ScAgCuSi (F-43m)

ScAgCuSi was derived from ScAgCuAl (F-43m) by replacing Al by Si.

How was it computed?
We optimised the atoms and lattice with plane-wave r2SCAN in our DFT code, keeping the symmetry. For comparison we relaxed it with the hybrid HSE06 (our DFT code).

Computing times, on virtual CPUs of a shared AMD EPYC server
Method | k-points | One run
r2SCAN (our DFT code) | 11×11×11 | 36 s on 1 CPU
rMS-RPBEl (VASP) | 11×11×11 | not given
LAK (VASP) | 11×11×11 | not given
HSEsol (our DFT code) | 9×9×9 | 41 s on 4 CPUs
HSE06 (our DFT code) | 9×9×9 | 46 s on 4 CPUs
RPA@r2SCAN (VASP) | n/a | not given
One run is the wall time to compute the 4-atom cell from scratch, at fixed geometry with those k-points, plus any analysis of its bands, orbitals and charges, which differs between methods. The RPA's time for a cell covers about twenty starts of its program, on the primitive cell and several k-meshes, which count as one run.

A machine-learned potential finds that this structure, once disturbed, distorts and gains at least 34 meV per atom. The plasma energy is the unscreened one, from the bands' slopes on the Fermi surface, which was sampled on a fine grid of its own, and not on the k-mesh. It is not the plasmon's energy, which is shifted by transitions between bands. Among metals that have been measured, Drude fits to optical data mostly come within 10% of such values for simple and noble metals. They are up to about 40% lower for transition metals and their compounds, and lower still for strongly correlated ones. The product ρλ of resistivity and mean free path follows from the Fermi surface alone, which was sampled on a fine grid of its own, and not on the k-mesh. It assumes one mean free path λ for all electrons, and gives neither ρ nor λ by itself. The smaller it is, the less resistivity a thin film's or wire's surfaces add. As a guide to real films it is rough: among metals that have been measured, fits to resistivity against thickness match it for some, and are larger for most, at times tenfold. HSE06 tends to make a metal's bands too wide and its moments too large, so a GGA is often nearer to measurement.

Where are the atoms?
The crystal is cubic (F-43m). Its primitive cell in POSCAR format:
ScAgCuSi
1.0
0 3.144 3.144
3.144 0 3.144
3.144 3.144 0
Si Sc Cu Ag
1 1 1 1
Direct
0.5 0.5 0.5
0 0 0
0.75 0.75 0.75
0.25 0.25 0.25

What is known of its stability?
At 0 K, PBEsol in our DFT code finds no imaginary vibration at the zone centre, though the machine-learned potential PET-MAD-S 1.6 finds almost no stiffness against one strain. The RPA's numerical error is about 5 meV per atom in a crystal with a clear gap and 15 in one without, or at times three times that, so it doesn't resolve smaller differences. In RPA@r2SCAN (VASP), at the r2SCAN geometry, this crystal's formation energy from the elements is −0.146 eV/atom.

What does the calculation predict?
Property | r2SCAN | HSE06
Formation energy (eV/atom) | −0.176 | −0.192
Volume per atom (Å³) | 15.54 | 15.75
Drude plasma energy (mean over directions), in eV | 5.63 | n/a
Resistivity times mean free path, ρλ (mean over directions), in 10⁻¹⁶ Ω m² | 12.8 | n/a

It has no band gap in r2SCAN. It has none in HSEsol or HSE06 either. LAK in the program VASP disagrees on the formation energy, giving −0.043 eV/atom.